GdAu2ZnAl (Cmme)

The starting structure is that of CeAu2Al2 (P4/nmm), with Ce replaced by Gd, and the Al on one of its sites replaced by Zn.

Method
VASP relaxed the atoms and the lattice in PBE+U, with PBE PAW potentials (Al, Zn, Gd, Au), a 520 eV cutoff, Gaussian smearing of 0.1 eV, U = 6 eV on Gd f and 4×4×3 k-points along the computed cell's own vectors. The spins are collinear and spin–orbit coupling is left out, so no moment has an orbital part. An atom's moment is the part within a sphere round it, so the atoms' moments needn't add up to the cell's. In a test, a search of spin orders like the one below ended with antiparallel spins for three in four known antiferromagnets, and with parallel ones for seven in eight ferromagnets.

Computing times, on virtual CPUs of a shared Intel Xeon server
Method | k-points | Work | Runs | Total CPU time
PBE+U (VASP) | 4×4×3 | 1 cell of 20 atoms, relaxed | 14 | 18 h
A total includes any relaxation, mostly from another method's geometry, and further runs for band edges, spin states, other properties or references, whose cells and meshes can differ.

The relaxed crystal lies within 0.1 Å of the higher symmetry P4/nmm. In a test of crystals so near a higher symmetry, about one in twenty had stopped over 1 meV per atom short of its minimum. The PBE+U formation energy is against the pure elements, each relaxed by the same method, and has no fitted corrections. In a test on known compounds, such values lay typically 0.05 eV per atom from measured enthalpies, and over 0.18 in one case of ten. It doesn't show whether the crystal is stable against other compounds.

Structure
The crystal is orthorhombic (Cmme). Its 20-atom cell in POSCAR format:
GdAu2ZnAl
1.0
-4.3464 -4.3464 0
-4.3664 4.3664 0
0 0 -10.6324
Al Zn Gd Au
4 4 4 8
Direct
0.75 0.25 0.129
0.75 0.75 0.871
0.25 0.75 0.129
0.25 0.25 0.871
0 0 0.5
0.5 0 0.5
0.5 0.5 0.5
0 0.5 0.5
0.75 0.25 0.7447
0.75 0.75 0.2553
0.25 0.75 0.7447
0.25 0.25 0.2553
0 0 0
0.5 0 0
0.75 0.25 0.3605
0.75 0.75 0.6395
0.5 0.5 0
0 0.5 0
0.25 0.75 0.3605
0.25 0.25 0.6395

Spin moments in μB, in the same order of atoms:
PBE+U: 0.00 0.00 0.00 0.00 0.00 0.00 0.00 0.00 6.96 6.96 −6.96 −6.96 0.00 0.00 0.00 0.00 0.00 0.00 0.00 0.00

Results
Property | Method and value
Net spin moment of the 20-atom cell | PBE+U gives 0.00 μB
Formation energy | PBE+U gives −0.605 eV/atom
Volume | PBE+U gives 20.18 Å³ per atom

In PBE+U the state given has antiparallel spins that cancel, and no gap or one of under 0.1 eV. Its spins started with sizes of 7 μB on Gd. The cell was doubled to hold this order. The crystal was first relaxed from a start with parallel spins, and two other patterns of signs were then tried at that geometry. The lower lay 9 meV per atom of Gd below the first state, so it was relaxed in its turn and is the one given. The first had parallel spins, with a net moment of 29.60 μB for this cell. So small a difference leaves the true order open. The relaxation kept the symmetry of the atoms and their starting spins. Any distortions of under 0.02 Å were then averaged out. The crystal started in the space group P4/nmm and ended in Cmme. That change may belong to this one state at 0 K, and need not be seen in a sample.